Relaxed structures: Sn3SiGe4

One point defect at a time was put into Sn3SiGe4: Si-on-Sn antisite; Cu interstitial. The perfect cell has 32 atoms. Its lattice was held, and the atoms relaxed.

A neutral Si-on-Sn antisite in Sn3SiGe4 (P-43m), 32-atom cell, relaxed in PBE (GPAW):
{"group": "I-42m", "cell": {"a": 12.103, "c": 12.103}, "sites": [["Ge", "8i", 0.1221, 0.1221, 0.8887], ["Ge", "8i", 0.1334, 0.1334, 0.3824], ["Ge", "16j", 0.1314, 0.3679, 0.6203], ["Si", "2a", 0, 0, 0], ["Si", "8i", 0.2466, 0.2466, 0.0012], ["Sn", "2b", 0, 0, 0.5], ["Sn", "4c", 0, 0.5, 0], ["Sn", "16j", 0.0004, 0.2472, 0.2484]]}

A neutral Cu interstitial in Sn3SiGe4 (P-43m), 32-atom cell, relaxed in PBE (GPAW):
33
Lattice="6.0517 6.0517 6.0517 6.0517 -6.0517 -6.0517 -6.0517 6.0517 -6.0517" pbc="T T T"
Ge 1.671 -1.431 -7.743
Sn 3.065 -3.013 -6.117
Sn 0.122 -0.011 -6.122
Sn -3.037 3.148 -6.122
Sn 3.051 3.056 -6.126
Ge 4.482 -1.423 -4.523
Ge 1.63 1.483 -4.519
Ge 7.571 1.497 -4.503
Ge -1.543 4.656 -4.519
Ge 4.471 4.654 -4.545
Ge -4.449 7.508 -4.523
Ge 1.628 7.497 -4.545
Sn 6.088 -2.989 -3.082
Si 3.065 0.039 -3.113
Sn 0.028 3.054 -3.088
Si -2.987 6.091 -3.113
Si 3.046 6.071 -3.101
Sn 6.022 3.105 -3.047
Sn 0.079 9.048 -3.047
Ge 1.594 -1.355 -1.691
Ge 7.671 -1.406 -1.661
Ge 4.478 1.446 -1.651
Ge 1.623 4.649 -1.654
Ge -1.58 7.504 -1.651
Ge 4.479 7.505 -1.669
Sn 0.013 0.04 -0.065
Sn 6.082 0.025 -0.075
Sn 3.036 3.034 -0.073
Sn 0.008 6.062 -0.073
Cu 3.603 6.629 0.559
Ge 4.523 4.546 1.548
Si 3.055 6.081 2.956
Ge 4.49 7.516 4.382
